Relaxed structures: CdSnZn2O4

In CdSnZn2O4, one Cd atom in 4 was replaced by Ag or In. All runs used one cell of 32 atoms, in which the atoms and the lattice relaxed.

CdSnZn2O4 (Pm), relaxed in r2SCAN+D3(BJ):
{"group": "Pm", "cell": {"a": 4.819, "b": 3.343, "c": 7.218, "beta": 101.04}, "sites": [["Cd", "1a", 0.2539, 0, 0.7609], ["O", "1a", 0.0328, 0, 0.0228], ["O", "1a", 0.4224, 0, 0.4889], ["O", "1b", 0.8558, 0.5, 0.2749], ["O", "1b", 0.9405, 0.5, 0.7074], ["Sn", "1b", 0.7687, 0.5, 0.9588], ["Zn", "1a", 0.0825, 0, 0.305], ["Zn", "1b", 0.6435, 0.5, 0.4812]]}

CdSnZn2O4 (Pm), relaxed in rVV10:
{"group": "Pm", "cell": {"a": 4.861, "b": 3.437, "c": 7.388, "beta": 100.25}, "sites": [["Cd", "1a", 0.2407, 0, 0.7545], ["O", "1a", 0.0312, 0, 0.0213], ["O", "1a", 0.4252, 0, 0.4901], ["O", "1b", 0.8662, 0.5, 0.279], ["O", "1b", 0.9359, 0.5, 0.709], ["Sn", "1b", 0.7613, 0.5, 0.9629], ["Zn", "1a", 0.0924, 0, 0.3011], ["Zn", "1b", 0.6471, 0.5, 0.482]]}

CdSnZn2O4 (Pm), relaxed in r2SCAN+rVV10:
{"group": "Pm", "cell": {"a": 4.819, "b": 3.343, "c": 7.217, "beta": 100.94}, "sites": [["Cd", "1a", 0.2533, 0, 0.7606], ["O", "1a", 0.0327, 0, 0.0226], ["O", "1a", 0.4224, 0, 0.4891], ["O", "1b", 0.8564, 0.5, 0.275], ["O", "1b", 0.94, 0.5, 0.7073], ["Sn", "1b", 0.7682, 0.5, 0.959], ["Zn", "1a", 0.0833, 0, 0.3049], ["Zn", "1b", 0.6436, 0.5, 0.4813]]}

Ag substituting for Cd in CdSnZn2O4 (Pm), 1 in 4, relaxed in r2SCAN+D3(BJ):
32
Lattice="1.691 0 7.611 4.7252 6.5994 1.058 -4.7252 6.5994 -1.058" pbc="T T T"
Sn 0.924 1.64 0.54
Sn 0.905 4.958 0.533
Sn 0.905 8.24 0.533
Sn 0.924 11.558 0.54
Ag -2.123 6.599 1.06
Cd -1.946 3.357 1.28
Cd -1.946 9.842 1.28
O -0.62 1.662 1.981
O -0.589 4.967 1.981
O -0.589 8.232 1.981
O -0.62 11.537 1.981
Cd 2.777 6.599 2.318
O -3.581 6.599 2.952
Zn 0.126 1.648 3.806
Zn 0.126 4.96 3.793
Zn 0.126 8.238 3.793
Zn 0.126 11.551 3.806
O 1.204 3.303 3.963
O 1.223 6.599 3.96
O 1.204 9.896 3.963
Zn -2.44 6.599 4.434
O -1.454 4.955 4.971
O -1.454 8.243 4.971
Zn 2.267 3.287 5.525
Zn 2.3 6.599 5.515
Zn 2.267 9.912 5.525
O 3.256 4.928 6.017
O 3.256 8.271 6.017
O 1.572 3.292 7.404
O 1.602 6.599 7.373
O 1.572 9.907 7.404
O 6.305 6.599 8.46

Ag substituting for Cd in CdSnZn2O4 (Pm), 1 in 4, relaxed in rVV10:
32
Lattice="1.7077 0 7.8084 4.7687 6.7896 1.0861 -4.7687 6.7896 -1.0861" pbc="T T T"
Sn 0.975 1.689 0.547
Sn 0.952 5.107 0.535
Sn 0.952 8.472 0.535
Sn 0.975 11.89 0.547
Ag -2.104 6.79 1.134
Cd -1.923 3.45 1.368
Cd -1.923 10.129 1.368
O -0.605 1.707 2.027
O -0.57 5.117 2.024
O -0.57 8.463 2.024
O -0.605 11.872 2.027
Cd 2.839 6.79 2.419
O -3.621 6.79 3.01
Zn 0.114 1.69 3.899
Zn 0.114 5.103 3.88
Zn 0.114 8.476 3.88
Zn 0.114 11.89 3.899
O 1.223 6.79 4.045
O 1.204 3.395 4.052
O 1.204 10.184 4.052
Zn -2.511 6.79 4.563
O -1.498 5.096 5.062
O -1.498 8.483 5.062
Zn 2.236 3.382 5.683
Zn 2.262 6.79 5.667
Zn 2.236 10.197 5.683
O 3.251 5.072 6.133
O 3.251 8.507 6.133
O 1.597 3.389 7.614
O 1.621 6.79 7.576
O 1.597 10.19 7.614
O 6.383 6.79 8.697

Ag substituting for Cd in CdSnZn2O4 (Pm), 1 in 4, relaxed in r2SCAN+rVV10:
32
Lattice="1.6944 0 7.6138 4.7243 6.597 1.0607 -4.7243 6.597 -1.0607" pbc="T T T"
Sn 0.927 1.64 0.541
Sn 0.906 4.957 0.534
Sn 0.906 8.237 0.534
Sn 0.927 11.554 0.541
Ag -2.12 6.597 1.06
Cd -1.943 3.356 1.281
Cd -1.943 9.838 1.281
O -0.618 1.661 1.982
O -0.589 4.967 1.982
O -0.589 8.227 1.982
O -0.618 11.533 1.982
Cd 2.779 6.597 2.321
O -3.576 6.597 2.947
Zn 0.128 1.647 3.807
Zn 0.127 4.959 3.793
Zn 0.127 8.235 3.793
Zn 0.128 11.547 3.807
O 1.206 3.302 3.963
O 1.225 6.597 3.96
O 1.206 9.892 3.963
Zn -2.439 6.597 4.433
O -1.452 4.953 4.972
O -1.452 8.241 4.972
Zn 2.267 3.286 5.527
Zn 2.299 6.597 5.516
Zn 2.267 9.908 5.527
O 3.257 4.927 6.02
O 3.257 8.267 6.02
O 1.574 3.29 7.407
O 1.603 6.597 7.376
O 1.574 9.904 7.407
O 6.307 6.597 8.465

In substituting for Cd in CdSnZn2O4 (Pm), 1 in 4, spin-polarized, relaxed in r2SCAN+D3(BJ):
32
Lattice="1.7071 0 7.6519 4.6806 6.6665 1.0825 -4.6806 6.6665 -1.0825" pbc="T T T"
Sn 0.978 5.005 0.524
Sn 0.978 8.329 0.524
Sn 0.974 1.695 0.552
Sn 0.974 11.638 0.552
In -1.885 6.667 1.237
O -0.595 1.678 1.995
O -0.671 5.069 1.982
O -0.671 8.264 1.982
O -0.595 11.655 1.995
Cd 2.748 3.354 2.324
Cd 2.773 6.667 2.335
Cd 2.748 9.979 2.324
O -3.412 6.667 2.88
Zn 0.147 1.666 3.799
Zn 0.117 5.004 3.795
Zn 0.117 8.329 3.795
Zn 0.147 11.667 3.799
O 1.183 3.347 3.989
O 1.179 6.667 3.979
O 1.183 9.986 3.989
Zn -2.427 6.667 4.515
O -1.464 4.984 4.953
O -1.464 8.349 4.953
Zn 2.232 3.348 5.568
Zn 2.232 6.667 5.55
Zn 2.232 9.985 5.568
O 3.234 5.019 6.025
O 3.234 8.314 6.025
O 1.574 6.667 7.449
O 1.593 3.361 7.455
O 1.593 9.972 7.455
O 6.33 6.667 8.566

In substituting for Cd in CdSnZn2O4 (Pm), 1 in 4, spin-polarized, relaxed in rVV10:
32
Lattice="1.7332 0 7.8889 4.7129 6.8666 1.1248 -4.7129 6.8666 -1.1248" pbc="T T T"
Sn 1.029 1.744 0.54
Sn 1.042 5.15 0.51
Sn 1.042 8.583 0.51
Sn 1.029 11.989 0.54
In -1.857 6.867 1.335
Cd -1.889 3.425 1.354
Cd -1.889 10.308 1.354
O -0.564 1.733 2.045
O -0.633 5.22 2.039
O -0.633 8.513 2.039
O -0.564 12 2.045
Cd 2.851 6.867 2.498
O -3.463 6.867 2.965
Zn 0.137 1.719 3.903
Zn 0.109 5.156 3.904
Zn 0.109 8.577 3.904
Zn 0.137 12.014 3.903
O 1.186 3.449 4.094
O 1.188 6.867 4.091
O 1.186 10.284 4.094
Zn -2.506 6.867 4.66
O -1.515 5.136 5.05
O -1.515 8.597 5.05
Zn 2.203 6.867 5.739
Zn 2.189 3.445 5.754
Zn 2.189 10.288 5.754
O 3.219 5.162 6.165
O 3.219 8.571 6.165
O 1.623 3.465 7.704
O 1.631 6.867 7.701
O 1.623 10.268 7.704
O 6.392 6.867 8.859

In substituting for Cd in CdSnZn2O4 (Pm), 1 in 4, spin-polarized, relaxed in r2SCAN+rVV10:
32
Lattice="1.7111 0 7.6557 4.6795 6.6654 1.0858 -4.6795 6.6654 -1.0858" pbc="T T T"
Sn 0.982 5.003 0.524
Sn 0.982 8.328 0.524
Sn 0.976 1.695 0.552
Sn 0.976 11.636 0.552
In -1.882 6.665 1.237
O -0.592 1.677 1.996
O -0.668 5.068 1.983
O -0.668 8.263 1.983
O -0.592 11.654 1.996
Cd 2.751 3.354 2.329
Cd 2.775 6.665 2.34
Cd 2.751 9.977 2.329
O -3.408 6.665 2.877
Zn 0.149 1.666 3.8
Zn 0.118 5.003 3.795
Zn 0.118 8.328 3.795
Zn 0.149 11.665 3.8
O 1.185 3.347 3.989
O 1.181 6.665 3.98
O 1.185 9.984 3.989
Zn -2.428 6.665 4.514
O -1.463 4.983 4.953
O -1.463 8.348 4.953
Zn 2.23 3.348 5.571
Zn 2.231 6.665 5.553
Zn 2.23 9.983 5.571
O 3.235 5.018 6.028
O 3.235 8.313 6.028
O 1.597 3.36 7.46
O 1.579 6.665 7.454
O 1.597 9.971 7.46
O 6.331 6.665 8.573
